Monoclinic HgZrTa2O8 from first principles

This crystal was built from CdZrTa2O8 (Cm; itself made from LaTaO4 by substitution) by replacing Cd by Hg.

Method
PBE: plane-wave DFT (Quantum ESPRESSO), gave the structure
HSE06@PBE: hybrid DFT (GPAW), at the PBE geometry
SevenNet-0+D3(BJ): machine-learned potential, relaxed for itself
TPSS: meta-GGA DFT (VASP), at the PBE geometry

Computing times, on virtual CPUs of a shared server
Method | k-points | One run
PBE (Quantum ESPRESSO) | 6×6×4 | 4.9 min on 8 CPUs
TPSS (VASP) | 6×6×4 | not given
HSE06@PBE (GPAW) | 4×4×3 | not given
SevenNet-0+D3(BJ) | n/a | under 1 s on 1 CPU
One run is the wall time to compute the 12-atom cell from scratch, at fixed geometry with those k-points, plus any analysis of its bands, orbitals and charges, which differs between methods.

A machine-learned potential finds that this structure, once disturbed, distorts and gains at least 82 meV per atom. Spin-orbit coupling is left out of the properties listed below, though the crystal holds Hg.

Structure
The crystal is monoclinic (Cm). Its primitive cell in extended XYZ format, in Å:
12
Lattice="7.9627 -1.8936 0.2459 7.9627 1.8936 0.2459 0.176 0 5.4889" pbc="T T T"
O 1.714 0 4.088
O 14.245 0 2.112
O 8.146 0 0.325
O 7.949 0 2.976
O 4.987 0 2.904
O 11.289 0 5.411
O 5.583 0 5.378
O 10.972 0 2.802
Zr 12.728 0 4.008
Hg 3.066 0 1.061
Ta 6.587 0 1.398
Ta 9.369 0 4.152

Zr has 7 O at 2.01 to 2.62 Å; Ta has 6 O at 1.84 to 2.30 Å; Hg has 7 O at 2.35 to 2.90 Å.

Properties
Method | Band gap (eV) | Formation energy (eV/atom) | Volume per atom (Å³)
PBE | 1.69 | −2.461 | 13.78
HSE06@PBE | 3.26 | n/a | n/a
SevenNet-0+D3(BJ) | n/a | −2.513 | 13.44
TPSS | 1.84 | n/a | n/a

In PBE the gap is nearly direct; the valence edge is mainly O p.

Stability
At 0 K, SevenNet-0+D3(BJ) finds it unstable against strain.